Relaxed structures: Sc2N

In Sc2N, every Sc atom was replaced by Y, In, La or Lu. Each began in the structure of Sc2N, and the atoms and the lattice relaxed within its symmetry.

Sc2N (P63mc), relaxed in PBEsol (VASP):
{"group": "P6_3mc", "cell": {"a": 3.197, "c": 10.635}, "sites": [["N", "2b", "1/3", "2/3", 0.6115], ["Sc", "2a", 0, 0, 0.5], ["Sc", "2b", "1/3", "2/3", 0.2278]]}

Y2N (P63mc), relaxed in r2SCAN (VASP):
{"group": "P6_3mc", "cell": {"a": 3.516, "c": 11.816}, "sites": [["N", "2b", "1/3", "2/3", 0.6106], ["Y", "2a", 0, 0, 0.0015], ["Y", "2b", "1/3", "2/3", 0.2271]]}

Y2N (P63mc), relaxed in PBEsol (VASP):
{"group": "P6_3mc", "cell": {"a": 3.466, "c": 11.732}, "sites": [["N", "2b", "1/3", "2/3", 0.6116], ["Y", "2a", 0, 0, 0.0015], ["Y", "2b", "1/3", "2/3", 0.2261]]}

In2N (P63mc), relaxed in r2SCAN (VASP):
{"group": "P6_3mc", "cell": {"a": 3.402, "c": 10.361}, "sites": [["In", "2a", 0, 0, 0.4814], ["In", "2b", "1/3", "2/3", 0.2431], ["N", "2b", "1/3", "2/3", 0.6147]]}

In2N (P63mc), relaxed in PBEsol (VASP):
{"group": "P6_3mc", "cell": {"a": 3.382, "c": 10.321}, "sites": [["In", "2a", 0, 0, 0.4813], ["In", "2b", "1/3", "2/3", 0.2433], ["N", "2b", "1/3", "2/3", 0.6145]]}

La2N (P63mc), relaxed in PBEsol (VASP):
{"group": "P6_3mc", "cell": {"a": 3.626, "c": 13.257}, "sites": [["La", "2a", 0, 0, 0.008], ["La", "2b", "1/3", "2/3", 0.2184], ["N", "2b", "1/3", "2/3", 0.6128]]}

Lu2N (P63mc), relaxed in PBEsol (VASP):
{"group": "P6_3mc", "cell": {"a": 3.358, "c": 11.204}, "sites": [["Lu", "2a", 0, 0, 0.498], ["Lu", "2b", "1/3", "2/3", 0.2298], ["N", "2b", "1/3", "2/3", 0.6114]]}

In2N (P63mc), held on the lattice of Sc2N, relaxed in r2SCAN (VASP):
{"group": "P6_3mc", "cell": {"a": 3.233, "c": 10.706}, "sites": [["In", "2a", 0, 0, 0.4807], ["In", "2b", "1/3", "2/3", 0.2424], ["N", "2b", "1/3", "2/3", 0.6161]]}

In2N (P63mc), held on the lattice of Sc2N, relaxed in PBEsol (VASP):
{"group": "P6_3mc", "cell": {"a": 3.197, "c": 10.635}, "sites": [["In", "2a", 0, 0, 0.4802], ["In", "2b", "1/3", "2/3", 0.2433], ["N", "2b", "1/3", "2/3", 0.6157]]}
